Crystal record: K2Ni3SnF12 (R-3m)

The starting structure is that of Cs2Cu3SnF12 (R-3m), with Cu replaced by Ni, and Cs replaced by K.

VASP relaxed the atoms and the lattice in PBE+U, with PBE PAW potentials (F, K_sv, Ni_pv, Sn_d), a 520 eV cutoff, Gaussian smearing of 0.05 eV, U = 6.2 eV on Ni d and 4×4×4 k-points along the computed cell's own vectors. r2SCAN was run once at that geometry, with no U, from the same starting spins. The spins are collinear and spin–orbit coupling is left out, so no moment has an orbital part. An atom's moment is the part within a sphere round it, so the atoms' moments needn't add up to the cell's. In a test, such moments on V to Ni lay typically 0.2 to 0.4 μB from measured ordered moments. In a test, a search of spin orders like the one below ended with antiparallel spins for three in four known antiferromagnets, and with parallel ones for seven in eight ferromagnets.

Computing times, on virtual CPUs of a shared server
Method | k-points | Work | Runs | Total CPU time
PBE+U (VASP) | 4×4×4 | 1 cell of 18 atoms, relaxed | 5 | 5.1 h
r2SCAN (VASP) | 4×4×4 | 1 cell of 18 atoms, fixed geometry | 1 | 2.7 h
A total includes any relaxation, mostly from another method's geometry, and further runs for band edges, spin states, other properties or references, whose cells and meshes can differ.

The PBE+U formation energy is against the pure elements, each relaxed by the same method but with no U on Ni. It includes the fitted corrections of Wang et al. (2021) that the Materials Project uses: −0.462 eV for each F and −2.541 eV for each Ni. In a test on known compounds, such values lay typically 0.05 eV per atom from measured enthalpies, and over 0.18 in one case of ten. It doesn't show whether the crystal is stable against other compounds.

Property | Method and value
Net spin moment of the 18-atom cell | PBE+U gives 2.00 μB, r2SCAN gives 2.00 μB
Formation energy | PBE+U gives −2.640 eV/atom
Volume | PBE+U gives 16.28 Å³ per atom

In PBE+U the state given has antiparallel spins that don't cancel, and a gap at the computed k-points. Its spins started with sizes of 3 μB on Ni. The crystal was first relaxed from a start with parallel spins, and one other pattern of signs was then tried at that geometry. That lay 7 meV per atom of Ni below the first state, so it was relaxed in its turn and is the one given. The first had parallel spins, with a net moment of 6.00 μB for this cell. So small a difference leaves the true order open. The relaxation kept the symmetry of the atoms and their starting spins. Any distortions of under 0.02 Å were then averaged out.

The crystal is trigonal (R-3m). Its 18-atom cell in JSON:
{"lattice_angstrom": [[3.6492, 2.1069, 6.3528], [-3.6492, 2.1069, 6.3528], [0.0, -4.2137, 6.3528]], "species": ["F", "F", "F", "F", "F", "F", "F", "F", "F", "F", "F", "F", "K", "K", "Ni", "Ni", "Ni", "Sn"], "fractional": [[0.5818, 0.1768, 0.1768], [0.1768, 0.1768, 0.5818], [0.1768, 0.5818, 0.1768], [0.4182, 0.8232, 0.8232], [0.8232, 0.8232, 0.4182], [0.8232, 0.4182, 0.8232], [0.1783, 0.574, 0.574], [0.574, 0.574, 0.1783], [0.574, 0.1783, 0.574], [0.8217, 0.426, 0.426], [0.426, 0.426, 0.8217], [0.426, 0.8217, 0.426], [0.0906, 0.0906, 0.0906], [0.9094, 0.9094, 0.9094], [0.5, 0.5, 0.0], [0.5, 0.0, 0.5], [0.0, 0.5, 0.5], [0.5, 0.5, 0.5]]}

Spin moments in μB, in the same order of atoms:
PBE+U: 0.04 0.00 0.00 0.04 0.00 0.00 −0.01 0.02 0.02 −0.01 0.02 0.02 0.00 0.00 1.84 1.84 −1.84 0.00
r2SCAN: 0.07 0.00 0.00 0.07 0.00 0.00 −0.02 0.02 0.02 −0.02 0.02 0.02 0.00 0.00 1.76 1.76 −1.75 0.01